Relaxed structures: CI4

In CI4, every I atom was replaced by Cl or Br. Each began in the structure of CI4, and the atoms and the lattice relaxed within its symmetry.

CI4 (I-42m), unstable to distortion according to a learned potential, relaxed in rVV10 (VASP):
{"group": "I-42m", "cell": {"a": 6.106, "c": 9.731}, "sites": [["C", "2a", 0, 0, 0], ["I", "8i", 0.2082, 0.2082, 0.1321]]}

CI4 (I-42m), unstable to distortion according to a learned potential, relaxed in LDA (SIESTA) (doubtful: it relaxed to a cell whose proportions differ from the given one's by over 8%):
{"group": "I-42m", "cell": {"a": 5.82, "c": 9.57}, "sites": [["C", "2a", 0, 0, 0], ["I", "8i", 0.2146, 0.2146, 0.1336]]}

CCl4 (I-42m), relaxed in HSE06+D3 (VASP):
{"group": "I-42m", "cell": {"a": 5.589, "c": 9.04}, "sites": [["C", "2a", 0, 0, 0], ["Cl", "8i", 0.1815, 0.1815, 0.1123]]}

CCl4 (I-42m), relaxed in rVV10 (VASP):
{"group": "I-42m", "cell": {"a": 5.249, "c": 8.653}, "sites": [["C", "2a", 0, 0, 0], ["Cl", "8i", 0.1964, 0.1964, 0.1196]]}

CCl4 (I-42m), relaxed in r2SCAN+D3(BJ) (VASP):
{"group": "I-42m", "cell": {"a": 5.358, "c": 8.64}, "sites": [["C", "2a", 0, 0, 0], ["Cl", "8i", 0.1904, 0.1904, 0.1184]]}

CCl4 (I-42m), relaxed in LDA (SIESTA):
{"group": "I-42m", "cell": {"a": 5.031, "c": 8.376}, "sites": [["C", "2a", 0, 0, 0], ["Cl", "8i", 0.2033, 0.2033, 0.1233]]}

CBr4 (I-42m), relaxed in HSE06+D3 (VASP):
{"group": "I-42m", "cell": {"a": 6.002, "c": 9.299}, "sites": [["Br", "8i", 0.1856, 0.1856, 0.12], ["C", "2a", 0, 0, 0]]}

CBr4 (I-42m), relaxed in rVV10 (VASP):
{"group": "I-42m", "cell": {"a": 5.64, "c": 9.068}, "sites": [["Br", "8i", 0.2019, 0.2019, 0.1265], ["C", "2a", 0, 0, 0]]}

CBr4 (I-42m), relaxed in r2SCAN+D3(BJ) (VASP):
{"group": "I-42m", "cell": {"a": 5.747, "c": 9.033}, "sites": [["Br", "8i", 0.1951, 0.1951, 0.1247], ["C", "2a", 0, 0, 0]]}

CBr4 (I-42m), relaxed in LDA (SIESTA):
{"group": "I-42m", "cell": {"a": 5.386, "c": 8.807}, "sites": [["Br", "8i", 0.2074, 0.2074, 0.1288], ["C", "2a", 0, 0, 0]]}
